Computed properties of YAlN2 (P4/mmm)

YAlN2 was built from ScAlN2 (P4/mmm; itself made from ScN by substitution) by replacing Sc by Y.

Structure relaxed by PBEsol in the program VASP. Also run on that structure: G0W0@PBE (VASP). Relaxed separately: the machine-learned potential MACE-MPA-0 and LAK (VASP).

Computing times, on virtual CPUs of a shared server
Method | k-points | One run
PBEsol (VASP) | 13×13×9 | 54 s on 1 CPU
LAK (VASP) | 13×13×9 | 2.2 min on 2 CPUs
HSEsol (VASP) | 7×7×5 | 5 min on 6 CPUs
G0W0@PBE (VASP) | 6×6×4 | 15 min on 16 CPUs
MACE-MPA-0 | n/a | under 1 s on 1 CPU
One run is the wall time to compute the 4-atom cell from scratch, at fixed geometry with those k-points, plus any analysis of its bands, orbitals and charges, which differs between methods.

A machine-learned potential finds that this structure, once disturbed, distorts and gains at least 158 meV per atom. The G0W0@PBE gap is rough, as its k-mesh is coarse.

The crystal is tetragonal (P4/mmm). Its primitive cell in POSCAR format:
YAlN2
1.0
3.2371 0 0
0 3.2371 0
0 0 4.5514
N Al Y
2 1 1
Direct
0 0 0.5
0.5 0.5 0
0 0 0
0.5 0.5 0.5

Y has 6 N at 2.28 to 2.29 Å; Al has 6 N at 2.28 to 2.29 Å.

Band gap (eV): PBEsol gives 0.50, G0W0@PBE gives 1.20, LAK gives 0.93
Formation energy (eV/atom): PBEsol gives −1.181, MACE-MPA-0 gives −1.034, LAK gives −1.082
Volume per atom (Å³): PBEsol gives 11.92, MACE-MPA-0 gives 12.30, LAK gives 12.30
Bulk modulus (GPa): PBEsol gives 186, MACE-MPA-0 gives 169
Harmonic-mean electron mass (m_e): PBEsol gives 0.096, LAK gives 0.127
Harmonic-mean hole mass (m_e): PBEsol gives 0.22, LAK gives 0.30

In PBEsol the gap is direct; the valence edge is mainly N p; the conduction edge is mainly Al s and N s. The hybrid HSEsol in the program VASP disagrees on the band gap, giving 1.56 eV.

At 0 K, PBEsol finds it unstable, with imaginary vibration at the zone centre (down to 309i cm⁻¹).